MgLuAlO4 (R3m)

This crystal was derived from MgScAlO4 (R3m) by replacing Sc by Lu.

VASP relaxed the cell in PBE, with PBE PAW potentials (O, Mg, Al, Lu), a 520 eV cutoff, Gaussian smearing of 0.02 eV, at least 30 steps in each loop of a response to a field. That geometry also served for the hybrid r2SCANh (VASP). A copy was also relaxed with the machine-learned potential MACE-MPA-0 and r2SCAN (VASP).

Computing times, on virtual CPUs of a shared server
Method | k-points | One run
PBE (VASP) | 9×9×9 | 1.8 min on 1 CPU
r2SCAN (VASP) | 9×9×9 | 3 min on 2 CPUs
r2SCANh (VASP) | 5×5×5 | 6.5 min on 16 CPUs
MACE-MPA-0 | n/a | under 1 s on 1 CPU
One run is the wall time to compute the 7-atom cell from scratch, at fixed geometry with those k-points, plus any analysis of its bands, orbitals and charges, which differs between methods.

The crystal is trigonal (R3m). Its primitive cell in POSCAR format:
MgLuAlO4
1.0
1.6925 2.9315 0
-1.6925 2.9315 0
0 -1.9543 8.3343
O Mg Al Lu
4 1 1 1
Direct
0.123 0.123 0.3689
0.8625 0.8625 0.5876
0.294 0.294 0.8821
0.7149 0.7149 0.1446
0.214 0.214 0.6421
0.7882 0.7882 0.3645
0.0037 0.0037 0.0111

Lu has 6 O at 2.23 to 2.25 Å; Mg has 5 O at 2.00 to 2.28 Å; Al has 5 O at 1.83 to 1.95 Å.

Property | Method and value
Band gap (eV) | PBE gives 3.60, r2SCANh gives 5.15, r2SCAN gives 4.40
Formation energy (eV/atom) | PBE gives −3.092, MACE-MPA-0 gives −3.299, r2SCAN gives −3.416
Volume per atom (Å³) | PBE gives 11.81, MACE-MPA-0 gives 11.67, r2SCAN gives 11.48
Mean static permittivity | PBE gives 11.1
Bulk modulus (GPa) | PBE gives 153, MACE-MPA-0 gives 150
Harmonic-mean electron mass (m_e) | PBE gives 0.369, r2SCAN gives 0.391
Long-wavelength refractive index | PBE gives 1.87
Shear modulus (GPa) | PBE gives 73, MACE-MPA-0 gives 69

In PBE the gap is nearly direct; the valence edge is mainly O p; the conduction edge is mainly O s and Al s.

At 0 K, PBE finds no imaginary vibration at the zone centre.